Relaxed structures: TiGa13Al2As16

A second Ti atom was put on Ga sites at different distances from the first, in Ti-doped Ga7AlAs8. All runs used one cell of 32 atoms, in which the atoms and the lattice relaxed.

TiGa13Al2As16 (R3), spin-polarized, relaxed in r2SCAN:
{"group": "R3", "cell": {"a": 9.899, "c": 23.967}, "sites": [["Al", "3a", 0, 0, 0.4226], ["Al", "3a", 0, 0, 0.9214], ["As", "3a", 0, 0, 0.1793], ["As", "3a", 0, 0, 0.3222], ["As", "3a", 0, 0, 0.6719], ["As", "3a", 0, 0, 0.8207], ["As", "9b", 0.0203, 0.7607, 0.9408], ["As", "9b", 0.0275, 0.7637, 0.4413], ["As", "9b", 0.0883, 0.3987, 0.2276], ["As", "9b", 0.0951, 0.4048, 0.7264], ["Ga", "3a", 0, 0, 0.0786], ["Ga", "9b", 0.0431, 0.7708, 0.1936], ["Ga", "9b", 0.0434, 0.7752, 0.6927], ["Ga", "9b", 0.1035, 0.3984, 0.4747], ["Ga", "9b", 0.1107, 0.3957, 0.9745], ["Ti", "3a", 0, 0, 0.5685]]}

TiGa13Al2As16 (R3), spin-polarized, relaxed in PBEsol:
{"group": "R3", "cell": {"a": 9.85, "c": 23.74}, "sites": [["Al", "3a", 0, 0, 0.4239], ["Al", "3a", 0, 0, 0.9201], ["As", "3a", 0, 0, 0.1812], ["As", "3a", 0, 0, 0.3219], ["As", "3a", 0, 0, 0.6642], ["As", "3a", 0, 0, 0.8178], ["As", "9b", 0.0175, 0.7602, 0.9408], ["As", "9b", 0.0263, 0.7622, 0.4413], ["As", "9b", 0.0883, 0.402, 0.2296], ["As", "9b", 0.0945, 0.406, 0.7276], ["Ga", "3a", 0, 0, 0.079], ["Ga", "9b", 0.0432, 0.7791, 0.6923], ["Ga", "9b", 0.0432, 0.7705, 0.1943], ["Ga", "9b", 0.1022, 0.3982, 0.4761], ["Ga", "9b", 0.1117, 0.3952, 0.9756], ["Ti", "3a", 0, 0, 0.5589]]}

TiGa6AlAs8 (P1), close pair, spin-polarized, relaxed in r2SCAN:
32
Lattice="-4.9769 -2.875 8.0443 0.0152 -5.7509 -8.035 4.8686 -2.8292 7.993" pbc="T T T"
Al -0.015 -5.746 -6.185
As -0.018 -5.736 -3.759
Ga 2.381 -6.123 -0.725
Ga -1.58 -7.657 -0.63
Ga -0.942 -3.454 -0.604
As -0.024 -5.728 -0.13
As 3.767 -6.376 1.316
As -2.523 -8.772 1.412
As -1.373 -2.084 1.442
Ti 0.066 -5.683 2.382
As 1.056 -8.028 2.489
As -2.524 -5.513 2.565
As 1.565 -3.634 2.6
Ga -0.957 -9.08 3.34
Ti 3.52 -4.961 3.425
Ga -2.509 -3.204 3.38
Ga 2.391 -8.253 4.577
Ga -3.496 -6.61 4.607
Ga 0.897 -2.309 4.597
As -1.52 -7.76 5.402
As 2.321 -5.962 5.45
As -1.088 -3.446 5.434
Al -0.127 -5.731 5.907
As 1.293 -9.389 6.549
As -3.967 -5.142 6.608
As 2.399 -2.664 6.552
As -0.076 -5.718 8.302
Ga 0.779 -8.052 8.641
Ga 1.518 -3.809 8.618
Ga -2.498 -5.299 8.659
As -0.091 -5.651 11.695
Ga -0.115 -5.708 14.121

TiGa6AlAs8 (P1), close pair, spin-polarized, relaxed in PBEsol (doubtful):
32
Lattice="-5.0326 -2.9891 7.9614 0.0659 -5.7716 -7.8467 4.6128 -2.8213 7.7616" pbc="T T T"
Al -0.054 -5.751 -5.976
As -0.024 -5.826 -3.536
Ga 2.166 -6.15 -0.69
Ga -1.594 -7.639 -0.526
Ga -0.947 -3.538 -0.543
As -0.106 -5.762 0.244
As -2.674 -8.823 1.403
As 3.594 -6.31 1.367
As -1.327 -2.13 1.462
As 0.829 -8.17 2.318
As 1.586 -3.678 2.423
As -2.28 -5.595 2.584
Ti 0.299 -5.79 2.811
Ga -1.176 -9.148 3.317
Ga -2.525 -3.233 3.333
Ti 3.494 -4.952 3.477
Ga 2.121 -8.403 4.406
Ga -3.733 -6.634 4.387
Ga 0.767 -2.419 4.416
As 2.031 -6.037 5.18
As -1.84 -7.909 5.354
As -1.218 -3.471 5.409
Al -0.463 -5.86 5.624
As 0.968 -9.429 6.393
As 2.227 -2.684 6.381
As -4.111 -5.251 6.468
As -0.237 -5.827 8.04
Ga 1.308 -3.928 8.303
Ga 0.608 -8.136 8.527
Ga -2.611 -5.346 8.47
As -0.354 -5.701 11.367
Ga -0.387 -5.782 13.829

TiGa6AlAs8 (P1), middle pair, spin-polarized, relaxed in r2SCAN:
32
Lattice="-4.986 -2.8593 8.0158 -0.0102 -5.6779 -8.0076 4.9732 -2.8405 8.0147" pbc="T T T"
Al -0.018 -5.663 -6.103
As 0.057 -5.652 -3.675
Ga -1.566 -7.574 -0.64
Ga 2.437 -6.053 -0.616
Ga -0.898 -3.417 -0.623
As -0.001 -5.7 -0.094
As -2.522 -8.674 1.42
As -1.413 -2.025 1.417
As 3.846 -6.299 1.45
Ti -0.038 -5.664 2.407
As 1.048 -7.955 2.451
As -2.59 -5.471 2.55
As 1.455 -3.585 2.55
Ga -0.954 -9.033 3.36
Ga 3.389 -4.789 3.399
Ga -2.498 -3.19 3.369
Ti 2.472 -8.382 4.526
Ga -3.417 -6.55 4.626
Ga 0.986 -2.275 4.606
As -1.446 -7.703 5.434
As 2.502 -6.036 5.398
As -1.011 -3.435 5.407
Al 0.03 -5.718 5.887
As 1.355 -9.323 6.618
As -3.928 -5.086 6.587
As 2.495 -2.649 6.562
As -0.022 -5.693 8.291
Ga -2.477 -5.273 8.638
Ga 1.568 -3.795 8.574
Ga 0.817 -8.016 8.672
As -0.013 -5.676 11.748
Ga -0.011 -5.687 14.171

TiGa6AlAs8 (P1), middle pair, spin-polarized, relaxed in PBEsol:
32
Lattice="-4.9815 -2.8585 7.956 0.0773 -5.7376 -7.9153 4.7711 -2.8261 7.8368" pbc="T T T"
Al -0.013 -5.718 -5.987
As 0.012 -5.665 -3.536
Ga -1.491 -7.531 -0.593
Ga 2.316 -6.114 -0.638
Ga -0.857 -3.527 -0.574
As 0.01 -5.734 0.239
As -2.545 -8.699 1.379
As 3.8 -6.307 1.353
As -1.387 -2.057 1.392
As 1.021 -8.133 2.275
As 1.273 -3.513 2.388
As -2.283 -5.517 2.574
Ti 0.323 -5.797 2.816
Ga 3.257 -4.764 3.211
Ga -1.029 -9.085 3.301
Ga -2.494 -3.179 3.32
Ti 2.278 -8.312 4.395
Ga -3.408 -6.58 4.506
Ga 0.871 -2.246 4.489
As 2.261 -5.979 5.176
As -1.506 -7.819 5.393
As -1.127 -3.352 5.397
Al -0.227 -5.69 5.663
As 1.199 -9.329 6.421
As 2.366 -2.648 6.401
As -3.961 -5.123 6.452
As -0.121 -5.785 8.094
Ga 1.392 -3.874 8.29
Ga 0.839 -8.068 8.544
Ga -2.522 -5.24 8.478
As -0.19 -5.675 11.496
Ga -0.181 -5.696 13.93

TiGa6AlAs8 (P1), far pair, relaxed in r2SCAN:
32
Lattice="-4.7709 -2.8354 8.1065 0.0159 -5.7068 -8.1095 4.9097 -2.9334 8.1565" pbc="T T T"
Al 0.023 -5.624 -6.171
As 0.008 -5.743 -3.749
Ga -1.237 -3.52 -0.662
Ga -1.442 -7.665 -0.601
Ga 2.594 -6.159 -0.557
As 0.074 -5.759 -0.057
As -2.325 -8.772 1.446
As -1.361 -2.025 1.48
Ti 0.108 -5.754 2.383
As 1.216 -8.026 2.554
As 1.396 -3.596 2.558
As -2.366 -5.554 2.877
Ga 3.367 -4.87 3.238
Ga -0.799 -9.094 3.412
Ga -2.402 -3.139 3.451
Ga 2.483 -8.312 4.693
Ga 0.94 -2.343 4.719
Ga -3.31 -6.661 4.886
As 2.43 -5.941 5.271
As -1.291 -7.81 5.531
As -1.038 -3.481 5.548
Al 0.044 -5.741 5.905
As 1.482 -9.448 6.703
As 2.43 -2.718 6.715
As -3.939 -5.185 6.762
As 0.099 -5.823 8.351
Ga -2.348 -5.316 8.703
Ti 1.685 -7.896 8.753
Ga 1.563 -3.875 8.764
As -0.535 -9.043 9.424
As 0.059 -5.732 11.908
Ga 0.096 -5.818 14.322

TiGa6AlAs8 (P1), far pair, relaxed in PBEsol:
32
Lattice="-4.7493 -2.8773 8.1055 0.0246 -5.6522 -8.0547 4.7681 -2.9189 8.1054" pbc="T T T"
Al -0.024 -5.579 -6.1
As -0.019 -5.733 -3.664
Ga -1.219 -3.477 -0.709
Ga -1.465 -7.578 -0.544
Ga 2.53 -6.108 -0.506
As 0.009 -5.684 0.099
Ti -2.948 -5.04 0.615
As -2.364 -8.731 1.462
As -1.338 -2.079 1.485
As 1.164 -7.975 2.498
As 1.272 -3.525 2.505
Ti 0.079 -5.707 2.561
As -2.378 -5.586 2.978
Ga 3.244 -4.86 3.17
Ga -0.865 -9.029 3.408
Ga -2.444 -3.13 3.432
Ga 2.328 -8.326 4.659
Ga 0.893 -2.362 4.698
Ga -3.361 -6.677 4.936
As 2.289 -5.919 5.184
As -1.13 -3.451 5.549
As -1.324 -7.839 5.559
Al -0.083 -5.715 5.862
As 1.267 -9.348 6.674
As 2.323 -2.729 6.696
As -3.901 -5.171 6.781
As 0.108 -5.945 8.315
Ga -2.297 -5.353 8.7
Ga 1.437 -3.917 8.695
As -0.495 -9.001 9.407
As -0.098 -5.733 11.836
Ga -0.015 -5.827 14.257
